Orthorhombic Pb4Cd2Se3S3 from first principles

Pb4Cd2Se3S3 was derived from Pb2CdS3 (Immm; itself made from PbS by substitution) by making a 1 + 1 superlattice of S and Se (100) planes (on the ordered crystal's own axes).

Method
We optimised the atoms and lattice with plane-wave HSE06 in our DFT code, keeping the symmetry. We then ran the hybrid LC-ωPBE+SOC (our DFT code) on the result. For comparison we relaxed it with r2SCAN (our DFT code).

Computing times, on virtual CPUs of a shared AMD EPYC server
Method | k-points | One run
HSE06 (our DFT code) | 7×5×2 | 61 s on 4 CPUs
r2SCAN (our DFT code) | 7×5×2 | 75 s on 1 CPU
GLLB-SC (GPAW) | 7×5×2 | not given
TASK (GPAW) | 7×5×2 | not given
LC-ωPBE+SOC (our DFT code) | 4×3×1 | 3 min on 4 CPUs
One run is the wall time to compute the 12-atom cell from scratch, at fixed geometry with those k-points, plus any analysis of its bands, orbitals and charges, which differs between methods.

The formation energy's elemental references include the S8 molecule. LC-ωPBE is a long-range-corrected hybrid that was made for molecules, and leaves out a solid's screening. LC-ωPBE typically makes a semiconductor's gap 4.5 eV too wide.

Structure
The crystal is orthorhombic (Pmmm). Its primitive cell in JSON:
{"lattice_angstrom": [[0.0, 0.0, -4.141], [0.0, -5.996, 0.0], [-12.5286, 0.0, 0.0]], "species": ["Se", "Se", "Se", "S", "S", "S", "Cd", "Cd", "Pb", "Pb", "Pb", "Pb"], "fractional": [[0.0, 0.5, 0.8506], [0.0, 0.5, 0.1494], [0.0, 0.5, 0.5], [0.5, 0.0, 0.3512], [0.5, 0.0, 0.6488], [0.5, 0.0, 0.0], [0.0, 0.0, 0.5], [0.5, 0.5, 0.0], [0.0, 0.0, 0.8348], [0.5, 0.5, 0.3333], [0.0, 0.0, 0.1652], [0.5, 0.5, 0.6667]]}

Stability
At 0 K, PBEsol in our DFT code finds it unstable, with imaginary vibration at the zone centre (down to 57i cm⁻¹).

Properties
Band gap (eV): HSE06 gives 0.91, r2SCAN gives 0.69, LC-ωPBE+SOC gives 4.14
Formation energy (eV/atom): HSE06 gives −0.572, r2SCAN gives −0.660
Volume per atom (Å³): HSE06 gives 25.92, r2SCAN gives 25.96
Harmonic-mean hole mass (m_e): r2SCAN gives 0.26

In HSE06 the gap is indirect.